In4Al2Ga2S3Se5 (Pm)

This crystal was built from In4Ga4S3Se5 (Pm; itself made from InSe by substitution) by replacing 50% of the Ga by Al in an ordered pattern.

How was it computed?
Structure relaxed by PBE+D3(BJ) in the program VASP. Also run on that structure: the hybrid HSE06@PBE (GPAW).

Computing times, on virtual CPUs of a shared server
Method | k-points | One run
PBE+D3(BJ) (VASP) | 4×7×2 | not given
r2SCAN+rVV10 (VASP) | 4×7×2 | not given
HSE06@PBE (GPAW) | 2×4×1 | 90 s on 4 CPUs
One run is the wall time to compute the 16-atom cell from scratch, at fixed geometry with those k-points, plus any analysis of its bands, orbitals and charges, which differs between methods.

The formation energy's elemental references include the S8 molecule.

Where are the atoms?
The crystal is monoclinic (Pm). Its primitive cell in extended XYZ format, in Å:
16
Lattice="-6.6259 0 -0.0166 0 -3.8186 0 0.0404 0 16.3166" pbc="T T T"
S -1.03 -1.909 1.478
S -4.545 0 6.499
S -4.53 0 1.587
Al -0.976 -1.909 10.917
Al -5.584 -1.909 2.455
Ga -1.009 -1.909 13.441
Ga -4.346 0 13.722
Se -1.063 -1.909 6.776
Se -2.079 0 14.689
Se -2.073 0 9.857
Se -5.501 -1.909 14.793
Se -5.514 -1.909 9.683
In -2.183 0 2.724
In -2.278 0 5.499
In -4.412 0 11.128
In -5.559 -1.909 5.15

What does the calculation predict?
Property | Method and value
Band gap (eV) | PBE+D3(BJ) gives 0.90, HSE06@PBE gives 1.61
Formation energy (eV/atom) | PBE+D3(BJ) gives −0.592
Volume per atom (Å³) | PBE+D3(BJ) gives 25.80

In PBE+D3(BJ) the gap is direct; the valence edge is mainly Se p and S p.

What is known of its stability?
At 0 K, the machine-learned potential PET-OMAD-S+D3(BJ) finds no imaginary vibration in a supercell of 64 atoms. Its PBE+D3(BJ) energy of mixing from In4Ga4S3Se5 and In4Al4S3Se5 in the Pm structure is −13 meV/atom.